Relaxed structures: InGaSSe

Biaxial strain was applied to InGaSSe in the (001) plane. Positive strain is tensile. Indices refer to the conventional cell of the ordered crystal (Cm). The atoms and the rest of the lattice relaxed, so that the only stress is the imposed one.

InGaSSe (Cm), relaxed in r2SCAN+D3(BJ) (VASP):
{"group": "Cm", "cell": {"a": 10.958, "b": 3.812, "c": 4.843, "beta": 109.91}, "sites": [["Ga", "2a", 0.1182, 0, 0.9407], ["In", "2a", 0.3964, 0.5, 0.0343], ["S", "2a", 0.1549, 0.5, 0.687], ["Se", "2a", 0.3305, 0, 0.338]]}

InGaSSe (Cm), relaxed in rev-vdW-DF2 (Quantum ESPRESSO):
{"group": "Cm", "cell": {"a": 11.115, "b": 3.857, "c": 4.708, "beta": 110.27}, "sites": [["Ga", "2a", 0.1185, 0, 0.9444], ["In", "2a", 0.3953, 0.5, 0.0288], ["S", "2a", 0.1531, 0.5, 0.6761], ["Se", "2a", 0.3331, 0, 0.3506]]}

InGaSSe (Cm), relaxed in LDA (VASP) (doubtful: it relaxed to a cell whose proportions differ from the given one's by over 8%):
{"group": "Cm", "cell": {"a": 10.974, "b": 3.798, "c": 4.489, "beta": 110.6}, "sites": [["Ga", "2a", 0.1188, 0, 0.948], ["In", "2a", 0.3947, 0.5, 0.0217], ["S", "2a", 0.1511, 0.5, 0.669], ["Se", "2a", 0.3353, 0, 0.3614]]}

InGaSSe (Cm), -0.75% biaxial strain in the (001) plane, relaxed in r2SCAN+D3(BJ) (VASP):
{"group": "Cm", "cell": {"a": 10.873, "b": 3.783, "c": 4.93, "beta": 109.81}, "sites": [["Ga", "2a", 0.118, 0, 0.9383], ["In", "2a", 0.397, 0.5, 0.038], ["S", "2a", 0.1556, 0.5, 0.6887], ["Se", "2a", 0.3293, 0, 0.335]]}

InGaSSe (Cm), -0.75% biaxial strain in the (001) plane, relaxed in rev-vdW-DF2 (Quantum ESPRESSO):
{"group": "Cm", "cell": {"a": 11.032, "b": 3.828, "c": 4.789, "beta": 110.17}, "sites": [["Ga", "2a", 0.1182, 0, 0.9415], ["In", "2a", 0.3961, 0.5, 0.0332], ["S", "2a", 0.1539, 0.5, 0.6777], ["Se", "2a", 0.3318, 0, 0.3477]]}

InGaSSe (Cm), -1.5% biaxial strain in the (001) plane, relaxed in r2SCAN+D3(BJ) (VASP):
{"group": "Cm", "cell": {"a": 10.791, "b": 3.755, "c": 5.02, "beta": 109.73}, "sites": [["Ga", "2a", 0.1178, 0, 0.936], ["In", "2a", 0.3977, 0.5, 0.0413], ["S", "2a", 0.1564, 0.5, 0.6905], ["Se", "2a", 0.3282, 0, 0.3321]]}

InGaSSe (Cm), -1.5% biaxial strain in the (001) plane, relaxed in rev-vdW-DF2 (Quantum ESPRESSO):
{"group": "Cm", "cell": {"a": 10.949, "b": 3.8, "c": 4.874, "beta": 110.08}, "sites": [["Ga", "2a", 0.1179, 0, 0.9388], ["In", "2a", 0.3968, 0.5, 0.0372], ["S", "2a", 0.1547, 0.5, 0.6795], ["Se", "2a", 0.3306, 0, 0.3446]]}

InGaSSe (Cm), -2.25% biaxial strain in the (001) plane, relaxed in r2SCAN+D3(BJ) (VASP):
{"group": "Cm", "cell": {"a": 10.71, "b": 3.726, "c": 5.112, "beta": 109.63}, "sites": [["Ga", "2a", 0.1176, 0, 0.9342], ["In", "2a", 0.3983, 0.5, 0.0442], ["S", "2a", 0.1571, 0.5, 0.6925], ["Se", "2a", 0.327, 0, 0.3291]]}

InGaSSe (Cm), -2.25% biaxial strain in the (001) plane, relaxed in rev-vdW-DF2 (Quantum ESPRESSO):
{"group": "Cm", "cell": {"a": 10.866, "b": 3.771, "c": 4.963, "beta": 109.98}, "sites": [["Ga", "2a", 0.1177, 0, 0.9363], ["In", "2a", 0.3975, 0.5, 0.0408], ["S", "2a", 0.1555, 0.5, 0.6815], ["Se", "2a", 0.3293, 0, 0.3414]]}

InGaSSe (Cm), -2.25% biaxial strain in the (001) plane, relaxed in LDA (VASP) (doubtful: it relaxed to a cell whose proportions differ from the given one's by over 8%):
{"group": "Cm", "cell": {"a": 10.726, "b": 3.713, "c": 4.728, "beta": 110.35}, "sites": [["Ga", "2a", 0.1177, 0, 0.9375], ["In", "2a", 0.3972, 0.5, 0.0371], ["S", "2a", 0.1538, 0.5, 0.6728], ["Se", "2a", 0.3313, 0, 0.3527]]}

InGaSSe (Cm), -2.25% biaxial strain in the (001) plane, other dimensions held, relaxed in r2SCAN+D3(BJ) (VASP):
{"group": "Cm", "cell": {"a": 10.708, "b": 3.726, "c": 4.833, "beta": 109.5}, "sites": [["Ga", "2a", 0.1181, 0, 0.9367], ["In", "2a", 0.3974, 0.5, 0.0394], ["S", "2a", 0.1556, 0.5, 0.6801], ["Se", "2a", 0.3289, 0, 0.3438]]}

InGaSSe (Cm), -2.25% biaxial strain in the (001) plane, other dimensions held, relaxed in rev-vdW-DF2 (Quantum ESPRESSO):
{"group": "Cm", "cell": {"a": 10.866, "b": 3.771, "c": 4.695, "beta": 109.85}, "sites": [["Ga", "2a", 0.1183, 0, 0.9404], ["In", "2a", 0.3965, 0.5, 0.0341], ["S", "2a", 0.1536, 0.5, 0.6692], ["Se", "2a", 0.3316, 0, 0.3563]]}
